Orthorhombic LiInSi2O6 from first principles

LiInSi2O6 was derived from LiAlSi2O6 (C222) by replacing Al by In.

HSE06: hybrid DFT (VASP), gave the structure
r2SCAN: meta-GGA DFT (VASP), relaxed for itself
MACE-MPA-0+D3(BJ): machine-learned potential, relaxed for itself
SCAN: meta-GGA DFT (VASP), at the HSE06 geometry

Computing times, on virtual CPUs of a shared Intel Xeon server
Method | k-points | One run
HSE06 (VASP) | 3×3×3 | 11 min on 2 CPUs
r2SCAN (VASP) | 6×6×5 | 5.6 min on 1 CPU
SCAN (VASP) | 6×6×5 | 7.4 min on 1 CPU
SCAN+rVV10 (VASP) | 6×6×5 | 6.9 min on 1 CPU
sX-LDA (VASP) | 3×3×3 | 7.4 min on 2 CPUs
HSE06+BSE (VASP) | 5×5×4 | 13 min on 16 CPUs
MACE-MPA-0+D3(BJ) | n/a | under 1 s on 1 CPU
One run is the wall time to compute the 10-atom cell from scratch, at fixed geometry with those k-points, plus any analysis of its bands, orbitals and charges, which differs between methods. Semilocal runs correct the energies, forces and stresses of HSE06 (VASP) for a coarse k-mesh, and a single run's time leaves them out. The time of a method with +BSE in its name includes its semilocal bands and screening, but not the run whose gap it borrows.

The HSE06 k-mesh is coarse, which can put its gap about 0.05 eV off.

The crystal is orthorhombic (C222). Its primitive cell in fractional coordinates:
a, b, c = 5.499, 5.499, 5.521 Å; α, β, γ = 90°, 90°, 120.68°
Li 0 0 0
O 0.7427 0.2573 0.5
O 0.2573 0.7427 0.5
O 0.8733 0.6533 0.175
O 0.1267 0.3467 0.175
O 0.6533 0.8733 0.825
O 0.3467 0.1267 0.825
In 0.5 0.5 0
Si 0 0.5 0.3387
Si 0.5 0 0.6613

Li has 4 O at 1.92 Å; In has 4 O at 2.02 Å; Si has 4 O at 1.62 to 1.63 Å.

At 0 K, PBEsol in the program VASP finds no imaginary vibration at the zone centre, though MACE-MPA-0+D3(BJ) finds it unstable against strain.

Band gap (eV): HSE06 gives 5.28, r2SCAN gives 4.01, SCAN gives 3.98
Formation energy (eV/atom): HSE06 gives −2.509, r2SCAN gives −2.602, MACE-MPA-0+D3(BJ) gives −2.540
Volume per atom (Å³): HSE06 gives 14.36, r2SCAN gives 14.30, MACE-MPA-0+D3(BJ) gives 14.52
Harmonic-mean electron mass (m_e): r2SCAN gives 0.582
Highest TO phonon at Γ (cm⁻¹): MACE-MPA-0+D3(BJ) gives 1071

In HSE06 the gap is indirect. Excitons were added by the Bethe-Salpeter equation (HSE06+BSE, in VASP), on PBEsol bands moved rigidly to the gap of HSE06. In tests, such excitons' binding energies lay up to 35% above those of published calculations. The ions are held still. In a polar crystal their screening weakens the real binding, at times severalfold if it is well under 1 eV. The equation's k-mesh and limited bands can put its refractive index 5% off, or 10% near the absorption edge. HSE06's gap is often 1 to 3 eV too narrow in a wide-gap crystal, and about 1 eV in a thin film, which puts the excitons too low by as much, and an index up to 15% too high. In HSE06+BSE, the lowest direct exciton's binding energy is 1.43 eV, the lowest bright exciton's energy is 4.27 eV and the mean refractive index at 589 nm is 1.71. The binding energy counts from the smallest direct gap, and that exciton is dark or weak.

A sample of this composition has been made, with a cell that fits C2/c (Redhammer et al., 2004).